Crystal record: WMoO6 (Cmmm)

The starting structure is that of WO3 (P6/mmm), with half of the W replaced by Mo in one ordered arrangement.

The geometry is from PBE (420 eV cutoff) under symmetry constraints. Single-point runs followed with the hybrid HSE06 and r2SCAN. Values from the machine-learned potential PET-OMAD-S follow a separate relaxation.

Computing times, on virtual CPUs of a shared Intel Xeon (Granite Rapids) server
Method | k-points | One run
PBE | 4×4×3 | 74 s on 2 CPUs
r2SCAN | 4×4×3 | 82 s on 1 CPU
HSE06 | 2×2×2 | 4.6 min on 2 CPUs
PET-OMAD-S | n/a | under 1 s on 1 CPU
One run is the wall time to compute the 24-atom cell from scratch, at fixed geometry with those k-points, plus any analysis of its bands, orbitals and charges, which differs between methods.

A machine-learned potential finds that this structure, once disturbed, distorts and gains at least 22 meV per atom. Spin-orbit coupling is left out of the properties listed below, though the crystal holds W.

Orthorhombic, Cmmm (No. 65), with a = 7.436 Å, b = 12.881 Å, c = 7.643 Å
O 8p (0.322, 0.1076, 0), 4i (0, 0.2156, 0), 4l (0, 1/2, 0.250), 8m (1/4, 1/4, 0.250), 8q (0.323, 0.1073, 1/2), 4j (0, 0.2141, 1/2)
Mo 4e (1/4, 1/4, 0), 2c (0, 1/2, 1/2)
W 2b (0, 1/2, 0), 4f (1/4, 1/4, 1/2)

Mo has 6 O at 1.91 Å; W has 6 O at 1.91 to 1.92 Å.

Property | Method and value
Band gap (eV) | PBE gives 0.28, HSE06 gives 1.20, r2SCAN gives 0.51
Formation energy (eV/atom) | PBE gives −1.989
Volume per atom (Å³) | PBE gives 15.25, PET-OMAD-S gives 14.99
Harmonic-mean electron mass (m_e) | r2SCAN gives 0.256

The PBE gap is so narrow that the bands may be crossed or inverted.

At 0 K, PET-OMAD-S finds it unstable, with imaginary vibration at the zone centre (down to 281i cm⁻¹).